Relaxed structures from a DFT study of Mo on As's site in As2Se3 (C2/m)

They can include metastable forms and reference structures, such as a clean host or a free molecule. Learned potentials proposed many of the starting structures, and made any amorphous part.

A periodic cell (As19MoSe30, charge -4, atomic moments summing to 0.9 μB), relaxed in r2SCAN+rVV10:
50
Lattice="-0.8078 0 9.4708 6.8407 -9.333 0.0162 6.8407 9.333 0.0162" pbc="T T T"
Se 5.074 -1.813 0.026
Se 5.077 1.811 0.026
Se 4.955 -5.62 0.309
Se 11.776 0.003 0.34
Se 4.962 5.626 0.31
As 2.805 -1.808 1.085
As 2.81 1.809 1.089
As 9.54 -3.846 1.338
As 9.42 -0.001 1.348
As 9.535 3.848 1.337
Se 7.027 -0.003 2.709
Se 7.145 -7.495 2.762
Se 7.027 -3.821 2.755
Se 7.023 3.818 2.755
Se 7.141 7.501 2.765
Se 3.589 0.001 2.99
Se 3.513 -3.7 3.175
Se 10.205 -1.866 3.199
Se 10.203 1.868 3.197
Se 3.518 3.699 3.177
As 1.414 0.003 3.986
As 8.159 -5.676 4.12
As 7.986 -1.912 4.066
As 7.985 1.913 4.065
As 8.154 5.679 4.117
As 4.788 -5.61 5.426
As 11.614 0 5.441
As 4.796 5.61 5.427
As 4.97 -1.233 5.781
As 4.975 1.218 5.774
Se 9.368 0.001 6.245
Se 9.324 -3.718 6.274
Se 9.318 3.719 6.275
Se 2.284 -1.851 6.394
Se 2.281 1.851 6.402
Se 5.658 -7.513 6.813
Se 5.734 -3.971 6.825
Se 5.737 3.963 6.818
Se 5.66 7.515 6.817
Se 6.387 -0.002 7.311
Mo 3.716 0 7.654
As 3.293 -3.692 7.905
As 3.294 3.686 7.901
As 10.115 -1.894 8.254
As 10.11 1.891 8.251
Se 1.334 0.001 8.926
Se 7.823 -5.609 9.144
Se 7.818 5.612 9.142
Se 7.782 -1.937 9.265
Se 7.78 1.934 9.264

A periodic cell (As39MoSe60, charge -4, atomic moments summing to 0.9 μB), relaxed in r2SCAN+rVV10:
100
Lattice="-13.6814 0 -0.0324 -6.0329 9.333 -9.487 -6.0329 -9.333 -9.487" pbc="T T T"
Se -13.85 -0.001 -18.679
As -16.216 0.009 -17.674
Se -18.626 0.01 -16.309
Se -11.807 -1.895 -16.203
Se -11.811 1.889 -16.206
Se -22.286 -0.005 -15.947
Se -15.439 -1.858 -15.82
Se -15.435 1.862 -15.813
As -17.661 -1.875 -14.898
As -10.782 -0.005 -14.884
As -17.665 1.901 -14.898
As -10.692 -3.704 -14.819
As -10.713 3.708 -14.833
As -14.152 -3.76 -13.688
As -14.129 0.001 -13.693
As -14.166 3.754 -13.695
As -20.694 -1.216 -13.355
As -20.698 1.184 -13.379
Se -9.436 -5.646 -12.788
Se -9.436 5.644 -12.784
Se -16.363 -3.752 -12.705
Se -16.329 -0.001 -12.731
Se -16.371 3.757 -12.706
Se -9.756 -1.873 -12.609
Se -9.764 1.864 -12.603
Se -13.09 -5.591 -12.336
Se -13.156 -1.875 -12.291
Se -13.158 1.889 -12.299
Se -13.091 5.588 -12.333
Se -19.927 -3.986 -12.132
Se -19.929 3.963 -12.15
Se -19.321 0.006 -11.78
Mo -8.299 -0.001 -11.448
As -8.596 -3.679 -11.13
As -8.601 3.662 -11.138
As -15.515 -1.89 -10.866
As -15.517 1.887 -10.859
As -8.671 -7.461 -10.775
As -15.546 -5.611 -10.826
As -15.543 5.602 -10.827
As -8.667 7.443 -10.775
Se -10.719 0.001 -10.112
Se -11.023 -7.462 -9.858
Se -17.864 -5.595 -9.862
Se -17.859 5.579 -9.857
Se -11.018 7.45 -9.85
Se -11.037 -3.702 -9.842
Se -17.858 -1.931 -9.785
Se -17.853 1.933 -9.773
Se -11.035 3.704 -9.842
Se -7.739 -1.798 -9.56
Se -7.74 1.796 -9.567
Se -14.632 0 -9.266
Se -14.679 -7.469 -9.193
Se -7.838 -5.609 -9.198
Se -14.624 -3.727 -9.23
Se -14.617 3.727 -9.232
Se -7.825 5.606 -9.193
Se -14.679 7.469 -9.195
As -10.033 -1.822 -8.504
As -10.037 1.828 -8.509
As -10.135 -5.503 -8.27
As -10.123 5.514 -8.263
As -17.013 -7.464 -8.202
As -16.96 -3.762 -8.187
As -16.981 0.002 -8.246
As -16.954 3.77 -8.177
As -17.012 7.464 -8.205
Se -12.566 -1.826 -6.9
Se -12.56 1.834 -6.896
Se -12.64 -5.571 -6.781
Se -5.725 -3.746 -6.782
Se -5.746 0.002 -6.814
Se -5.709 3.746 -6.768
Se -12.629 5.582 -6.782
Se -16.17 -5.679 -6.36
Se -9.351 -3.735 -6.385
Se -16.197 -1.871 -6.401
Se -16.188 1.862 -6.392
Se -9.342 3.739 -6.368
Se -16.155 5.677 -6.353
Se -9.291 0.001 -6.3
As -11.605 -3.674 -5.514
As -11.545 0.004 -5.507
As -11.6 3.687 -5.508
As -4.746 -1.863 -5.432
As -4.729 1.867 -5.417
As -8.081 -1.848 -4.205
As -14.855 -0.01 -4.161
As -8.087 1.838 -4.213
As -14.77 -3.706 -4.131
As -14.765 3.689 -4.127
Se -10.286 -1.865 -3.208
Se -3.426 -0.004 -3.245
Se -10.286 1.865 -3.21
Se -13.851 -1.803 -2.788
Se -7.046 -0.002 -2.845
Se -13.853 1.783 -2.788
As -9.537 -0.005 -1.36
Se -11.846 -0.009 -0.408

A periodic cell (As19MoSe30, charge -4, atomic moments summing to 0.9 μB), relaxed in r2SCAN+rVV10:
50
Lattice="-0.8078 0 9.4708 6.8407 -9.333 0.0162 6.8407 9.333 0.0162" pbc="T T T"
Se 5.078 -5.692 0.2
Se 5.085 1.712 0.152
Se 11.866 -0.052 0.266
Se 5.058 5.549 0.32
Se 5.111 -1.615 0.676
As 9.646 3.792 1.075
As 2.632 1.823 1.248
As 9.656 -3.627 1.438
As 9.561 -0.16 1.491
As 2.716 -1.879 1.634
Se 7.164 -7.31 2.565
Se 7.002 -3.783 2.676
Se 7.056 0.066 2.739
Se 7.15 3.71 2.891
Se 10.376 -1.897 3.049
Se 7.181 7.425 3.046
Se 3.621 -3.784 3.267
Se 10.377 1.746 3.303
Se 3.51 3.765 3.315
Se 3.556 0.003 3.354
As 8.021 -5.65 4.052
As 7.351 -1.879 4.184
As 8.211 1.948 4.28
As 8.219 5.482 4.3
As 1.387 -0.163 4.437
As 4.966 -1.937 5.015
As 4.804 -5.644 5.271
As 4.903 1.865 5.314
As 11.515 -0.034 5.4
As 4.711 5.557 5.392
Se 9.413 3.706 6.188
Se 9.357 -3.808 6.34
Se 2.038 -1.665 6.278
Se 9.316 -0.089 6.365
Se 2.724 1.706 6.385
Se 5.884 -3.788 6.481
Se 5.778 -7.539 6.653
Se 5.607 -0.115 6.733
Se 5.856 3.744 6.669
Se 5.637 7.442 6.841
As 10.16 -1.922 8.129
Mo 3.41 -0.286 8.053
As 3.554 -2.76 8.182
As 3.396 3.623 8.225
As 10.22 1.831 8.254
Se 7.913 -5.784 9.095
Se 7.886 1.978 9.102
Se 7.817 -1.925 9.279
Se 1.141 -0.101 9.321
Se 7.979 5.754 9.321

A periodic cell (As39MoSe60, charge -4, atomic moments summing to 0.9 μB), relaxed in r2SCAN+rVV10:
100
Lattice="-13.6814 0 -0.0324 -6.0329 9.333 -9.487 -6.0329 -9.333 -9.487" pbc="T T T"
Se -13.869 0.015 -18.742
As -16.137 -0.096 -17.57
Se -11.906 2.079 -16.434
Se -18.722 0.045 -16.303
Se -11.8 -1.899 -16.073
Se -15.337 -1.858 -16.026
Se -22.311 0.03 -15.881
Se -15.42 1.799 -15.703
As -17.676 1.866 -14.867
As -11.006 3.726 -14.915
As -10.749 -3.796 -14.767
As -18.189 -1.835 -14.779
As -10.745 -0.139 -14.634
As -20.532 -1.922 -13.926
As -20.953 1.879 -13.747
As -14.221 0.037 -13.584
As -14.155 3.757 -13.597
As -14.099 -3.723 -13.541
Se -10.019 -1.646 -12.857
Se -9.498 -5.532 -12.793
Se -16.341 -3.707 -12.683
Se -9.556 5.575 -12.664
Se -16.421 -0.004 -12.602
Se -9.436 1.703 -12.631
Se -16.386 3.72 -12.65
Se -19.827 -3.74 -12.425
Se -20.17 -0.077 -12.257
Se -13.151 1.834 -12.254
Se -19.977 3.701 -12.318
Se -13.076 -5.554 -12.214
Se -13.173 5.611 -12.24
Se -13.272 -1.842 -12.028
Mo -8.758 -0.3 -10.989
As -8.582 -2.763 -10.845
As -15.587 -1.866 -10.829
As -8.742 3.66 -10.815
As -15.614 5.631 -10.814
As -8.743 7.443 -10.814
As -8.714 -7.381 -10.746
As -15.588 -5.589 -10.746
As -15.609 1.835 -10.749
Se -11.07 -7.307 -9.88
Se -17.933 -5.558 -9.891
Se -11.077 3.59 -9.872
Se -17.949 1.858 -9.822
Se -17.941 5.592 -9.813
Se -11.054 7.474 -9.786
Se -11.086 -3.57 -9.652
Se -18.058 -1.859 -9.745
Se -11.031 -0.09 -9.711
Se -7.909 1.713 -9.38
Se -7.883 -5.611 -9.272
Se -14.71 -7.426 -9.171
Se -14.718 3.739 -9.174
Se -7.815 5.556 -9.242
Se -14.743 7.506 -9.159
Se -14.766 -3.697 -9.109
Se -14.763 -0.012 -9.147
Se -7.865 -1.619 -8.883
As -10.158 -5.502 -8.39
As -10.22 1.834 -8.321
As -17.136 -3.669 -8.219
As -17.154 -0.025 -8.173
As -17.048 3.755 -8.173
As -17.248 -7.433 -8.113
As -10.074 5.71 -8.072
As -17.105 7.505 -8.137
As -10.278 -1.879 -7.974
Se -12.651 5.603 -6.805
Se -12.655 -5.594 -6.664
Se -5.898 -3.658 -6.7
Se -12.607 1.91 -6.72
Se -12.678 -1.839 -6.584
Se -5.822 0.047 -6.609
Se -5.762 3.7 -6.639
Se -16.22 5.604 -6.404
Se -16.35 -5.607 -6.257
Se -16.319 -1.873 -6.346
Se -16.21 1.86 -6.323
Se -9.334 3.813 -6.292
Se -9.39 -3.733 -6.174
Se -9.421 0.051 -6.106
As -11.566 3.798 -5.378
As -11.643 -3.768 -5.262
As -4.874 -1.826 -5.318
As -11.669 0.073 -5.253
As -4.659 1.958 -5.158
As -14.99 -3.748 -4.157
As -8.224 -1.832 -4.186
As -14.926 3.738 -4.229
As -14.949 0.015 -4.143
As -8.091 1.886 -4.086
Se -3.5 -0.025 -3.218
Se -10.396 -1.85 -3.138
Se -10.321 1.942 -3.144
Se -13.955 -1.884 -2.78
Se -13.915 1.897 -2.818
Se -7.128 0.021 -2.738
As -9.543 0.09 -1.218
Se -11.938 0.041 -0.3

A periodic cell (As19MoSe30, charge +3), relaxed in HSE06:
50
Lattice="-0.8078 0 9.4708 6.8407 -9.333 0.0162 6.8407 9.333 0.0162" pbc="T T T"
Se 5.058 -1.773 0.171
Se 5.058 1.783 0.168
Se 4.98 -5.636 0.299
Se 11.807 -0.002 0.343
Se 4.986 5.633 0.289
As 9.523 -3.622 1.279
As 9.52 3.618 1.28
As 2.803 -2.046 1.383
As 9.51 -0.001 1.351
As 2.802 2.049 1.378
Se 6.97 -0.003 2.635
Se 7.248 -7.472 2.724
Se 7.007 -3.765 2.67
Se 6.999 3.763 2.666
Se 7.247 7.469 2.719
Se 3.402 -3.714 3.186
Se 10.163 -1.87 3.213
Se 10.159 1.872 3.207
Se 3.407 3.705 3.187
Se 3.551 -0.004 3.344
As 7.899 -1.878 3.994
As 7.892 1.875 3.989
As 7.999 -5.573 4.104
As 7.991 5.569 4.098
As 1.342 -0.001 4.153
As 4.787 -1.872 5.364
As 11.698 0.003 5.441
As 4.786 1.866 5.364
As 4.872 5.616 5.45
As 4.874 -5.613 5.457
Se 9.452 -3.762 6.334
Se 9.464 0.004 6.308
Se 9.452 3.767 6.344
Se 2.621 -1.801 6.42
Se 2.618 1.797 6.412
Se 5.812 -7.487 6.794
Se 5.789 -3.76 6.762
Se 5.636 -0.003 6.781
Se 5.782 3.76 6.761
Se 5.81 7.488 6.79
As 3.331 -3.863 8.131
As 3.339 3.859 8.124
As 10.182 -1.793 8.178
Mo 3.352 0 8.218
As 10.182 1.789 8.181
Se 7.895 -5.627 9.249
Se 7.872 -1.863 9.167
Se 1.271 -0.003 9.207
Se 7.871 1.853 9.166
Se 7.895 5.631 9.244

A periodic cell (As19MoSe30, charge +2, net moment 1 μB), relaxed in HSE06:
50
Lattice="-0.8078 0 9.4708 6.8407 -9.333 0.0162 6.8407 9.333 0.0162" pbc="T T T"
Se 5.044 -1.817 0.193
Se 5.041 1.819 0.181
Se 4.969 -5.62 0.315
Se 11.782 -0.004 0.341
Se 4.979 5.618 0.305
As 9.522 -3.659 1.301
As 9.506 -0.001 1.325
As 9.51 3.654 1.292
As 2.823 -1.968 1.382
As 2.823 1.96 1.387
Se 7.229 -7.473 2.73
Se 7.023 -3.762 2.693
Se 6.976 -0.004 2.685
Se 7.008 3.754 2.686
Se 7.23 7.465 2.723
Se 3.423 -3.738 3.209
Se 10.179 -1.855 3.176
Se 10.17 1.861 3.165
Se 3.436 3.735 3.226
Se 3.542 -0.01 3.28
As 7.931 -1.877 4.018
As 7.921 1.873 4.011
As 8.034 -5.579 4.105
As 1.322 -0.004 4.126
As 8.021 5.57 4.096
As 4.838 -5.623 5.44
As 4.805 -1.902 5.393
As 4.803 1.898 5.387
As 4.827 5.617 5.43
As 11.675 0 5.453
Se 9.434 -3.723 6.304
Se 9.441 0.003 6.322
Se 9.443 3.725 6.311
Se 2.608 -1.813 6.376
Se 2.609 1.803 6.374
Se 5.78 3.748 6.749
Se 5.802 -7.488 6.783
Se 5.784 -3.755 6.758
Se 5.627 -0.004 6.81
Se 5.796 7.485 6.774
Mo 3.328 -0.008 8.122
As 3.341 -3.813 8.188
As 10.152 -1.833 8.157
As 10.154 1.821 8.161
As 3.342 3.806 8.19
Se 7.862 -1.904 9.162
Se 7.86 1.886 9.154
Se 7.905 5.676 9.245
Se 7.91 -5.678 9.261
Se 1.227 -0.003 9.274

A periodic cell (As19MoSe30, charge +1, net moment 2 μB), relaxed in HSE06:
50
Lattice="-0.8078 0 9.4708 6.8407 -9.333 0.0162 6.8407 9.333 0.0162" pbc="T T T"
Se 5.04 -1.818 0.201
Se 5.043 1.82 0.194
Se 5 -5.596 0.322
Se 5.004 5.597 0.316
Se 11.806 -0.001 0.361
As 9.553 -3.703 1.336
As 2.782 -1.857 1.322
As 9.534 0.002 1.33
As 2.785 1.865 1.318
As 9.548 3.706 1.336
Se 7.142 -7.482 2.746
Se 7.042 -3.769 2.691
Se 6.989 -0.002 2.691
Se 7.038 3.767 2.691
Se 7.137 7.482 2.749
Se 10.203 -1.85 3.217
Se 10.2 1.847 3.21
Se 3.461 -3.768 3.276
Se 3.514 -0.003 3.275
Se 3.465 3.76 3.271
As 7.95 -1.881 4.017
As 7.947 1.877 4.014
As 8.059 -5.605 4.091
As 1.275 -0.001 4.084
As 8.054 5.602 4.093
As 4.795 -1.933 5.327
As 4.802 1.926 5.329
As 4.797 -5.62 5.404
As 4.8 5.619 5.4
As 11.66 0.001 5.452
Se 9.429 -3.728 6.351
Se 2.62 -1.815 6.379
Se 9.433 0.001 6.359
Se 2.625 1.814 6.377
Se 9.426 3.725 6.357
Se 5.782 -3.756 6.705
Se 5.653 -0.004 6.717
Se 5.785 3.754 6.705
Se 5.776 -7.479 6.77
Se 5.779 7.48 6.765
Mo 3.415 -0.001 8.05
As 3.355 -3.81 8.203
As 10.167 -1.836 8.179
As 10.166 1.836 8.178
As 3.359 3.81 8.194
Se 7.927 -5.65 9.234
Se 7.885 -1.905 9.196
Se 7.884 1.897 9.198
Se 7.923 5.648 9.233
Se 1.153 -0.002 9.261

A periodic cell (As19MoSe30, net moment 3 μB), relaxed in HSE06:
50
Lattice="-0.8078 0 9.4708 6.8407 -9.333 0.0162 6.8407 9.333 0.0162" pbc="T T T"
Se 5.034 -1.839 0.244
Se 5.034 1.839 0.243
Se 5.001 -5.604 0.326
Se 5.002 5.604 0.325
Se 11.816 0 0.359
As 9.548 -3.718 1.316
As 2.767 -1.843 1.319
As 9.549 0.002 1.33
As 2.767 1.845 1.319
As 9.547 3.72 1.316
Se 7.047 -3.766 2.706
Se 7.015 -0.001 2.701
Se 7.046 3.764 2.705
Se 7.128 -7.47 2.773
Se 7.126 7.468 2.773
Se 10.218 -1.853 3.221
Se 3.496 -0.002 3.248
Se 10.216 1.851 3.22
Se 3.468 -3.774 3.278
Se 3.47 3.769 3.279
As 7.97 -1.878 4.026
As 7.968 1.876 4.026
As 8.07 -5.602 4.109
As 1.261 -0.002 4.092
As 8.068 5.6 4.108
As 4.78 -1.939 5.308
As 4.781 1.936 5.307
As 4.791 -5.624 5.41
As 4.79 5.624 5.407
As 11.656 -0.001 5.462
Se 9.426 -3.704 6.344
Se 2.602 -1.842 6.327
Se 2.603 1.841 6.327
Se 9.427 3.702 6.345
Se 9.434 0 6.36
Se 5.794 -3.748 6.695
Se 5.638 -0.002 6.689
Se 5.792 3.747 6.694
Se 5.778 -7.482 6.776
Se 5.78 7.48 6.774
Mo 3.403 -0.001 8.027
As 3.385 -3.764 8.211
As 10.172 -1.859 8.176
As 10.171 1.856 8.176
As 3.385 3.762 8.209
Se 7.925 -5.638 9.212
Se 7.887 -1.893 9.197
Se 7.886 1.888 9.197
Se 7.925 5.635 9.211
Se 1.124 -0.002 9.27

A periodic cell (As19MoSe30, charge -1, net moment 2 μB), relaxed in HSE06:
50
Lattice="-0.8078 0 9.4708 6.8407 -9.333 0.0162 6.8407 9.333 0.0162" pbc="T T T"
Se 5.07 1.715 0.087
Se 5.057 -1.921 0.162
Se 4.966 -5.632 0.335
Se 11.771 -0.024 0.318
Se 4.962 5.596 0.287
As 2.803 -1.859 1.241
As 2.864 1.718 1.19
As 9.539 -3.81 1.296
As 9.47 -0.022 1.302
As 9.514 3.76 1.421
Se 7.162 -7.499 2.688
Se 7.033 -3.808 2.726
Se 7.024 -0.022 2.702
Se 7.054 3.77 2.684
Se 7.134 7.504 2.741
Se 3.483 3.757 3.13
Se 3.453 -3.753 3.184
Se 10.194 -1.88 3.174
Se 3.532 -0.028 3.15
Se 10.207 1.841 3.242
As 8.105 -5.654 4.026
As 7.977 -1.913 4.039
As 1.308 0.01 4.026
As 7.962 1.857 4.019
As 8.072 5.629 4.051
As 4.74 5.754 5.344
As 11.61 0.06 5.421
As 5.065 2.094 5.404
As 4.778 -5.58 5.476
As 4.618 -1.773 5.925
Se 2.815 1.771 6.243
Se 9.373 -3.723 6.299
Se 9.385 0.007 6.3
Se 9.383 3.687 6.312
Se 2.314 -1.958 6.395
Se 5.833 4.023 6.685
Se 5.716 7.549 6.738
Se 5.759 -7.473 6.763
Se 6.026 0.556 6.91
Se 5.668 -3.819 6.952
Mo 3.642 -0.198 7.768
As 10.077 -1.849 8.145
As 3.372 3.729 8.137
As 3.268 -3.883 8.244
As 10.098 1.835 8.233
Se 1.34 -0.058 9.038
Se 7.945 -5.68 9.125
Se 7.817 -1.863 9.162
Se 7.837 1.886 9.243
Se 7.809 5.563 9.293

A periodic cell (As19MoSe30, charge -2, net moment 1 μB), relaxed in HSE06:
50
Lattice="-0.8078 0 9.4708 6.8407 -9.333 0.0162 6.8407 9.333 0.0162" pbc="T T T"
Se 5.075 -1.905 0.121
Se 5.066 1.695 0.106
Se 5.001 -5.682 0.338
Se 4.932 5.607 0.335
Se 11.749 -0.069 0.362
As 2.836 -1.917 1.191
As 2.863 1.67 1.192
As 9.528 -3.819 1.319
As 9.459 -0.009 1.322
As 9.576 3.799 1.394
Se 7.154 -7.552 2.739
Se 7.009 -3.831 2.743
Se 6.997 -0.027 2.733
Se 7.08 3.78 2.704
Se 7.149 7.459 2.796
Se 3.516 -3.78 3.191
Se 10.149 -1.914 3.183
Se 3.561 -0.03 3.183
Se 3.466 3.745 3.153
Se 10.205 1.8 3.258
As 8.087 -5.675 4.041
As 1.343 -0.028 4.048
As 7.962 1.856 4.021
As 7.939 -1.929 4.06
As 8.143 5.618 4.083
As 4.688 5.733 5.347
As 11.574 -0.01 5.433
As 5.042 2.124 5.379
As 4.881 -5.657 5.497
As 4.619 -1.368 5.91
Se 9.326 -3.768 6.333
Se 9.352 -0.04 6.311
Se 2.791 1.817 6.277
Se 9.444 3.644 6.319
Se 2.304 -2.016 6.461
Se 5.829 4.02 6.661
Se 5.759 -7.599 6.79
Se 5.674 7.489 6.754
Se 5.737 -3.946 6.89
Se 6.032 0.597 6.924
Mo 3.642 -0.166 7.748
As 3.397 -3.837 8.065
As 10.037 -1.855 8.174
As 3.344 3.715 8.154
As 10.133 1.858 8.278
Se 1.332 -0.091 9.045
Se 7.939 -5.727 9.129
Se 7.785 -1.877 9.182
Se 7.854 1.889 9.254
Se 7.874 5.557 9.262

A periodic cell (As19MoSe30, charge -3), relaxed in HSE06:
50
Lattice="-0.8078 0 9.4708 6.8407 -9.333 0.0162 6.8407 9.333 0.0162" pbc="T T T"
Se 5.069 1.684 0.039
Se 5.093 -1.877 0.072
Se 4.891 5.581 0.243
Se 5.038 -5.621 0.288
Se 11.76 -0.108 0.295
As 2.834 -1.953 1.145
As 9.463 -3.803 1.182
As 2.918 1.661 1.302
As 9.687 3.683 1.492
As 9.589 0.18 1.556
Se 7.282 -7.595 2.748
Se 7.068 3.813 2.677
Se 7.051 -3.799 2.842
Se 7.025 0.107 2.826
Se 7.206 7.491 2.783
Se 10.508 1.839 3.031
Se 3.575 3.733 3.135
Se 3.662 -0.03 3.232
Se 3.549 -3.827 3.252
Se 10.181 -1.853 3.263
As 8.243 -5.704 4.079
As 7.986 -1.913 4.136
As 1.433 -0.035 4.091
As 8.148 5.621 4.068
As 7.585 1.999 4.239
As 5.279 2.143 5.206
As 4.66 5.709 5.275
As 11.462 -0.007 5.403
As 4.817 -5.672 5.476
As 4.533 -1.358 5.916
Se 9.287 -3.815 6.23
Se 9.247 0.022 6.367
Se 2.584 1.736 6.419
Se 9.387 3.667 6.377
Se 2.224 -1.964 6.454
Se 5.84 4.034 6.618
Se 5.63 7.502 6.649
Se 5.717 -7.619 6.746
Se 5.738 -3.975 6.837
Se 5.955 0.588 6.903
Mo 3.562 -0.154 7.724
As 3.226 3.574 8.026
As 3.416 -3.895 8.117
As 9.999 -1.881 8.221
As 10.08 1.785 8.209
Se 1.31 -0.098 9.124
Se 7.895 -5.732 9.185
Se 7.765 -2.002 9.152
Se 7.871 1.897 9.286
Se 7.907 5.591 9.252

A periodic cell (As19MoSe30, charge -4, net moment 1 μB), relaxed in HSE06:
50
Lattice="-0.8078 0 9.4708 6.8407 -9.333 0.0162 6.8407 9.333 0.0162" pbc="T T T"
Se 5.06 -1.911 0.085
Se 5.053 1.688 0.075
Se 11.754 -0.074 0.242
Se 5.014 -5.641 0.252
Se 4.901 5.708 0.341
As 2.813 -1.942 1.149
As 9.472 -3.812 1.211
As 2.886 1.677 1.28
As 9.678 3.69 1.476
As 9.573 0.192 1.562
Se 7.265 -7.571 2.742
Se 7.041 -3.827 2.844
Se 7.108 3.812 2.769
Se 7.189 7.476 2.818
Se 7.074 0.096 2.885
Se 10.593 1.834 2.99
Se 3.556 3.727 3.101
Se 3.577 -3.796 3.233
Se 3.653 -0.024 3.172
Se 10.167 -1.872 3.272
As 8.223 -5.688 4.069
As 1.438 -0.039 4.054
As 8.197 5.63 4.116
As 7.982 -1.919 4.161
As 7.773 1.972 4.296
As 5.459 2.105 5.238
As 4.654 5.683 5.286
As 11.405 -0.031 5.381
As 4.763 -5.662 5.453
As 4.57 -1.329 5.907
Se 9.284 -3.836 6.232
Se 9.201 0.005 6.311
Se 9.324 3.692 6.321
Se 2.234 -1.963 6.412
Se 2.525 1.774 6.419
Se 5.875 4.041 6.629
Se 5.607 7.488 6.646
Se 5.646 -7.623 6.719
Se 5.725 -4.004 6.813
Se 6.008 0.557 6.963
Mo 3.591 -0.142 7.733
As 3.216 3.498 7.963
As 3.358 -3.849 8.075
As 10.072 1.803 8.213
As 9.996 -1.923 8.272
Se 1.305 -0.101 9.096
Se 7.907 -5.727 9.183
Se 7.749 -1.998 9.166
Se 7.875 5.597 9.247
Se 7.842 1.906 9.318

A periodic cell (As19MoSe30, charge +3), relaxed in DD-RSH-CAM:
50
Lattice="-0.8078 0 9.4708 6.8407 -9.333 0.0162 6.8407 9.333 0.0162" pbc="T T T"
Se 5.062 -1.774 0.164
Se 5.062 1.784 0.16
Se 4.987 -5.634 0.294
Se 11.813 -0.002 0.34
Se 4.992 5.632 0.283
As 9.519 -3.632 1.285
As 9.515 3.629 1.286
As 2.798 -2.035 1.386
As 9.507 -0.001 1.35
As 2.798 2.037 1.382
Se 6.97 -0.003 2.633
Se 7.262 -7.479 2.728
Se 7.012 -3.77 2.668
Se 7.004 3.767 2.664
Se 7.26 7.475 2.723
Se 3.416 -3.719 3.194
Se 10.168 -1.872 3.222
Se 10.162 1.874 3.216
Se 3.42 3.71 3.196
Se 3.569 -0.004 3.347
As 7.898 -1.879 4.004
As 7.89 1.876 3.998
As 8.008 -5.571 4.119
As 8 5.568 4.113
As 1.352 -0.001 4.171
As 4.781 -1.874 5.349
As 4.781 1.868 5.349
As 4.869 -5.615 5.445
As 11.689 0.003 5.427
As 4.867 5.618 5.437
Se 9.441 -3.756 6.326
Se 9.453 0.004 6.3
Se 9.442 3.761 6.337
Se 2.609 -1.801 6.417
Se 2.607 1.797 6.407
Se 5.805 -7.487 6.793
Se 5.779 -3.76 6.766
Se 5.631 -0.003 6.773
Se 5.772 3.76 6.765
Se 5.804 7.489 6.788
As 3.339 -3.855 8.128
As 3.346 3.851 8.121
As 10.185 -1.796 8.172
Mo 3.361 0 8.205
As 10.185 1.794 8.175
Se 7.866 -1.864 9.171
Se 1.275 -0.002 9.222
Se 7.865 1.854 9.17
Se 7.886 -5.631 9.257
Se 7.886 5.635 9.251

A periodic cell (As19MoSe30, charge +2, net moment 1 μB), relaxed in DD-RSH-CAM:
50
Lattice="-0.8078 0 9.4708 6.8407 -9.333 0.0162 6.8407 9.333 0.0162" pbc="T T T"
Se 5.05 -1.83 0.211
Se 5.047 1.83 0.197
Se 4.976 -5.623 0.31
Se 11.789 -0.004 0.336
Se 4.986 5.621 0.299
As 9.52 -3.673 1.304
As 9.501 -0.001 1.322
As 9.508 3.668 1.294
As 2.816 -1.946 1.379
As 2.817 1.938 1.385
Se 7.229 -7.476 2.737
Se 7.027 -3.765 2.686
Se 6.978 -0.005 2.681
Se 7.012 3.758 2.679
Se 7.229 7.469 2.731
Se 3.434 -3.748 3.214
Se 10.179 -1.857 3.182
Se 10.171 1.863 3.17
Se 3.447 3.744 3.231
Se 3.545 -0.011 3.285
As 7.925 -1.879 4.025
As 7.915 1.875 4.017
As 8.04 -5.579 4.117
As 1.318 -0.003 4.147
As 8.027 5.57 4.108
As 4.837 -5.621 5.431
As 4.801 -1.903 5.377
As 11.675 0.001 5.442
As 4.801 1.899 5.371
As 4.826 5.615 5.42
Se 9.429 -3.719 6.299
Se 9.434 0.003 6.309
Se 9.438 3.721 6.307
Se 2.599 -1.825 6.364
Se 2.601 1.814 6.362
Se 5.798 -7.488 6.786
Se 5.777 -3.755 6.766
Se 5.637 -0.004 6.789
Se 5.774 3.749 6.756
Se 5.791 7.485 6.777
Mo 3.35 -0.008 8.103
As 3.351 -3.798 8.189
As 10.157 -1.836 8.154
As 10.158 1.826 8.157
As 3.352 3.793 8.189
Se 7.857 -1.909 9.168
Se 7.855 1.89 9.16
Se 7.905 -5.689 9.266
Se 1.211 -0.002 9.296
Se 7.899 5.687 9.251

A periodic cell (As19MoSe30, charge +1, net moment 2 μB), relaxed in DD-RSH-CAM:
50
Lattice="-0.8078 0 9.4708 6.8407 -9.333 0.0162 6.8407 9.333 0.0162" pbc="T T T"
Se 5.048 -1.825 0.201
Se 5.051 1.827 0.192
Se 5.007 -5.599 0.321
Se 5.011 5.598 0.313
Se 11.811 -0.001 0.357
As 9.55 -3.705 1.336
As 2.782 -1.859 1.328
As 9.529 0.002 1.329
As 2.786 1.866 1.324
As 9.544 3.708 1.335
Se 7.148 -7.482 2.75
Se 7.044 -3.772 2.688
Se 6.992 -0.003 2.69
Se 7.04 3.77 2.688
Se 7.142 7.482 2.754
Se 10.207 -1.851 3.223
Se 10.204 1.848 3.214
Se 3.469 -3.769 3.28
Se 3.525 -0.002 3.283
Se 3.473 3.76 3.274
As 7.948 -1.883 4.026
As 7.946 1.879 4.023
As 8.06 -5.604 4.104
As 1.28 -0.001 4.1
As 8.056 5.601 4.106
As 4.789 -1.93 5.32
As 4.797 1.922 5.322
As 4.792 -5.617 5.392
As 11.656 0.001 5.44
As 4.797 5.616 5.388
Se 9.42 -3.725 6.341
Se 9.416 3.723 6.348
Se 2.608 -1.821 6.373
Se 9.426 0.001 6.352
Se 2.614 1.822 6.371
Se 5.775 -3.756 6.71
Se 5.659 -0.005 6.713
Se 5.78 3.753 6.709
Se 5.771 -7.478 6.77
Se 5.774 7.48 6.764
Mo 3.415 0 8.049
As 3.363 -3.803 8.199
As 10.172 -1.838 8.175
As 10.17 1.838 8.175
As 3.366 3.804 8.189
Se 7.924 -5.656 9.238
Se 7.879 -1.908 9.197
Se 7.878 1.899 9.199
Se 7.919 5.655 9.235
Se 1.151 -0.001 9.267
